Relaxed structures: WMoO4

Films of WMoO4 with (010) faces were cut to different thicknesses. Each has the bulk's composition, and bare surfaces. Indices refer to the conventional cell of the ordered crystal (Cmmm). On the tetragonal axes of the simpler crystal in which Mo and W aren't told apart, (010) is of the type {110}. The in-plane lattice was held at the bulk's, and all atoms relaxed.

WMoO4 (Cmmm), relaxed in PBEsol (GPAW):
{"group": "Cmmm", "cell": {"a": 6.954, "b": 6.981, "c": 2.687}, "sites": [["Mo", "2b", 0, 0.5, 0], ["O", "4h", 0.2203, 0.5, 0.5], ["O", "4i", 0, 0.2169, 0], ["W", "2d", 0, 0, 0.5]]}

The (010) surface of WMoO4 (Cmmm), 3.5 Å film, relaxed in PBEsol (GPAW):
6
Lattice="6.954 0 0 0 2.6867 0 0 0 16.0339" pbc="T T F"
O 5.215 2.686 6.662
O 0.241 1.343 8.017
O 3.236 1.343 8.017
W 5.215 1.343 8.017
Mo 1.739 2.686 8.017
O 5.215 2.686 9.372

The (010) surface of WMoO4 (Cmmm), 3.5 Å film, relaxed in PBE (CP2K):
6
Lattice="7.0017 0 0 0 2.729 0 0 0 16.0339" pbc="T T F"
O 5.251 2.729 6.686
O 0.226 1.364 8.017
O 3.275 1.364 8.017
W 5.251 1.364 8.017
Mo 1.75 2.729 8.017
O 5.251 2.729 9.348

The (010) surface of WMoO4 (Cmmm), 7.0 Å film, relaxed in PBEsol (GPAW):
12
Lattice="6.954 0 0 0 2.6867 0 0 0 19.5277" pbc="T T F"
O 5.216 2.686 6.362
W 5.216 1.342 7.749
O 0.253 1.342 7.974
O 3.224 1.342 7.974
Mo 1.739 2.685 8.337
O 5.216 2.686 9.337
O 1.739 0 10.191
Mo 5.216 0 11.191
O 3.73 1.343 11.554
O 6.701 1.343 11.554
W 1.739 1.343 11.778
O 1.739 0 13.165

The (010) surface of WMoO4 (Cmmm), 7.0 Å film, relaxed in PBE (CP2K):
12
Lattice="7.0017 0 0 0 2.729 0 0 0 19.5277" pbc="T T F"
O 5.251 2.728 6.375
W 5.251 1.364 7.749
O 0.237 1.364 7.958
O 3.264 1.364 7.958
Mo 1.75 2.728 8.312
O 5.251 2.728 9.316
O 1.75 2.729 10.212
Mo 5.251 2.729 11.216
O 3.738 1.364 11.57
O 6.765 1.364 11.57
W 1.75 1.364 11.779
O 1.75 2.729 13.153

The (010) surface of WMoO4 (Cmmm), 10.5 Å film, relaxed in PBEsol (GPAW):
18
Lattice="6.954 0 0 0 2.6867 0 0 0 23.0215" pbc="T T F"
O 5.216 2.685 6.562
O 0.225 1.341 7.973
O 3.252 1.341 7.973
W 5.216 1.341 7.953
Mo 1.739 2.684 8.142
O 5.216 2.685 9.501
O 1.739 2.686 10.002
W 1.739 1.343 11.511
O 3.684 1.343 11.511
O 6.747 1.343 11.511
Mo 5.216 2.686 11.511
O 1.739 2.686 13.019
O 5.216 0 13.521
Mo 1.739 0.001 14.879
O 0.225 1.344 15.049
O 3.252 1.344 15.049
W 5.216 1.344 15.069
O 5.216 0 16.46

The (010) surface of WMoO4 (Cmmm), 10.5 Å film, relaxed in PBE (CP2K):
18
Lattice="7.0017 0 0 0 2.729 0 0 0 23.0215" pbc="T T F"
O 5.251 2.728 6.559
W 5.251 1.364 7.931
O 0.21 1.363 7.952
O 3.291 1.363 7.952
Mo 1.75 2.728 8.104
O 5.251 2.728 9.451
O 1.75 2.728 10.013
W 1.75 1.364 11.511
O 3.693 1.364 11.511
O 6.81 1.364 11.511
Mo 5.251 2.728 11.511
O 1.75 2.728 13.008
O 5.251 2.728 13.57
Mo 1.75 2.728 14.917
O 0.21 1.364 15.07
O 3.291 1.364 15.07
W 5.251 1.364 15.091
O 5.251 2.728 16.463

The (010) surface of WMoO4 (Cmmm), 14.0 Å film, relaxed in PBEsol (GPAW):
24
Lattice="6.954 0 0 0 2.6867 0 0 0 26.5154" pbc="T T F"
O 5.216 0 6.453
W 5.216 1.343 7.84
O 0.245 1.344 7.956
O 3.232 1.344 7.956
Mo 1.739 0 8.25
O 5.216 2.686 9.395
O 1.739 2.685 10.097
Mo 5.216 2.685 11.361
O 3.682 1.342 11.478
O 6.749 1.342 11.478
W 1.739 1.341 11.655
O 1.739 2.685 13.139
O 5.216 2.686 13.376
W 5.216 1.343 14.86
O 0.205 1.343 15.037
O 3.272 1.343 15.037
Mo 1.739 2.686 15.155
O 5.216 0 16.418
O 1.739 2.685 17.12
Mo 5.216 2.684 18.266
O 3.722 1.341 18.56
O 6.709 1.341 18.56
W 1.739 1.341 18.675
O 1.739 2.685 20.063

The (010) surface of WMoO4 (Cmmm), 14.0 Å film, relaxed in PBE (CP2K):
24
Lattice="7.0017 0 0 0 2.729 0 0 0 26.5154" pbc="T T F"
O 5.251 2.728 6.446
W 5.251 1.363 7.816
O 0.228 1.363 7.917
O 3.273 1.363 7.917
Mo 1.75 2.728 8.19
O 5.251 2.728 9.348
O 1.75 2.728 10.084
Mo 5.251 2.728 11.362
O 3.692 1.363 11.473
O 6.811 1.363 11.473
W 1.75 1.363 11.625
O 1.75 2.728 13.101
O 5.251 2.728 13.414
W 5.251 1.363 14.891
O 0.191 1.363 15.043
O 3.31 1.363 15.043
Mo 1.75 2.728 15.153
O 5.251 2.728 16.431
O 1.75 2.728 17.168
Mo 5.251 2.728 18.325
O 3.729 1.363 18.598
O 6.774 1.363 18.598
W 1.75 1.364 18.699
O 1.75 2.728 20.069
